TaTiCrRu (P4mm)

TaTiCrRu was built from TaNbCrRu (P4mm) by replacing Nb by Ti.

Method
We optimised the atoms and lattice with plane-wave r2SCAN in our DFT code, keeping the symmetry. We then ran AM05+SOC (VASP) on the result. For comparison we relaxed it with PBEsol (our DFT code).

Computing times, on virtual CPUs of a shared AMD EPYC server
Method | k-points | One run
r2SCAN (our DFT code) | 12×12×6 | 80 s on 1 CPU
PBEsol (our DFT code) | 12×12×6 | 56 s on 1 CPU
AM05+SOC (VASP) | 12×12×6 | not given
r2SCAN+rVV10 (VASP) | 12×12×6 | not given
PBEsol+DMFT (w2dynamics) | 18×18×8 | not given
One run is the wall time to compute the 4-atom cell from scratch, at fixed geometry with those k-points, plus any analysis of its bands, orbitals and charges, which differs between methods. DMFT's k-points and times are for primitive cells, which can have fewer atoms, and one run covers its bands and all the iterations of its loop.

r2SCAN tends to overstate a metal's moments. The density of states is a broadened average over interpolated bands, and can be 20% or more from the value at the Fermi level itself. The spins were started parallel, and another order may lie lower.

Structure
The crystal is tetragonal (P4mm). Its primitive cell in JSON:
{"lattice_angstrom": [[3.0806, 0.0, 0.0], [0.0, 3.0806, 0.0], [0.0, 0.0, 6.2183]], "species": ["Cr", "Ti", "Ru", "Ta"], "fractional": [[0.5, 0.5, 0.2423], [0.0, 0.0, 0.4864], [0.5, 0.5, 0.7378], [0.0, 0.0, 0.9956]]}

Stability
At 0 K, r2SCAN finds no imaginary vibration at the zone centre.

Properties
Property | Method and value
Formation energy (eV/atom) | r2SCAN gives −0.346, PBEsol gives −0.340
Spin moment per atom (μB) | r2SCAN gives 0.19, PBEsol gives 0.06, AM05+SOC gives 0.06
Volume per atom (Å³) | r2SCAN gives 14.75, PBEsol gives 14.34
Bulk modulus (GPa) | PBEsol gives 229
Density of states at E_F (states/eV per atom) | r2SCAN gives 0.50, PBEsol gives 0.75, AM05+SOC gives 0.77
Shear modulus (GPa) | PBEsol gives 95

It has no band gap in r2SCAN. The hybrid HSE06 in our DFT code has no result, as its electronic state failed the program's own checks. RPA@PBEsol in the program VASP has no result, as its orbitals don't keep the cell's spin state. Dynamical mean-field theory (PBEsol+DMFT in w2dynamics; U = 4.5 eV and J = 0.7 eV on Cr d; U = 4.7 eV and J = 0.62 eV on Ru d; U = 3.7 eV and J = 0.57 eV on Ti d) describes the paramagnet at 600 K. Such results depend on U and J. The paramagnet is a Fermi liquid. It has a mass enhancement of 1.3 and no large unscreened d moment.